Pb5SSe2Te2 (Immm)

The starting structure is that of PbSe (Fm-3m), with 2/5 of the Se replaced by Te and 1/5 of the Se replaced by S in one ordered arrangement.

How was it computed?
Structure relaxed by HSE06 in our DFT code. Also run on that structure: G0W0@r2SCAN (VASP). Relaxed separately: r2SCAN (our DFT code).

Computing times, on virtual CPUs of a shared AMD EPYC server
Method | k-points | One run
HSE06 (our DFT code) | 6×6×6 | 1.9 min on 12 CPUs
HSE06 (VASP) | 4×4×4 | not given
r2SCAN (our DFT code) | 6×6×6 | 2.1 min on 1 CPU
r2SCAN+SOC (our DFT code) | 6×6×6 | 77 s on 4 CPUs
G0W0@r2SCAN (VASP) | 4×4×4 | not given
One run is the wall time to compute the 10-atom cell from scratch, at fixed geometry with those k-points, plus any analysis of its bands, orbitals and charges, which differs between methods. Semilocal runs correct the energies, forces and stresses of HSE06 (VASP) for a coarse k-mesh, and a single run's time leaves them out.

The G0W0@r2SCAN gap is rough, as its basis and k-mesh aren't fully converged. Spin-orbit coupling is left out of the properties listed below, though the crystal holds Pb and Te. The formation energy's elemental references include the S8 molecule.

Where are the atoms?
The crystal is orthorhombic (Immm). Its primitive cell in POSCAR format:
Pb5SSe2Te2
1.0
-4.4272 0 0
0 6.2992 0
2.2136 -3.1496 -11.0878
S Se Te Pb
1 2 2 5
Direct
0 0.5 0
0.805 0.305 0.6099
0.195 0.695 0.3901
0.604 0.104 0.2079
0.396 0.896 0.7921
0.7898 0.7898 0.5796
0.2102 0.2102 0.4204
0.5935 0.5935 0.1869
0 0 0
0.4065 0.4065 0.8131

What is known of its stability?
The polar vibrations of monochalcogenides of Ge, Sn or Pb are sensitive to the pseudopotential, the basis and, with a narrow gap or none, the k-mesh. Under one functional, two programs can differ on them by tens of cm⁻¹, and even on whether the cell is stable, so a difference between methods needn't come from the functional. At 0 K, PBEsol in our DFT code finds it unstable, with imaginary vibration at the zone centre (down to 56i cm⁻¹).

What does the calculation predict?
Band gap (eV): HSE06 gives 0.74, G0W0@r2SCAN gives 0.63, r2SCAN gives 0.61
Formation energy (eV/atom): HSE06 gives −0.509, r2SCAN gives −0.580
Volume per atom (Å³): HSE06 gives 30.92, r2SCAN gives 31.07
Harmonic-mean electron mass (m_e): r2SCAN gives 0.180

In HSE06 the gap is nearly direct; the valence edge is mainly Te p and Pb s; the conduction edge is mainly Pb p. r2SCAN+SOC in our DFT code disagrees on the band gap, giving 0.03 eV. PBEsol in our DFT code disagrees on the band gap, giving 0.16 eV.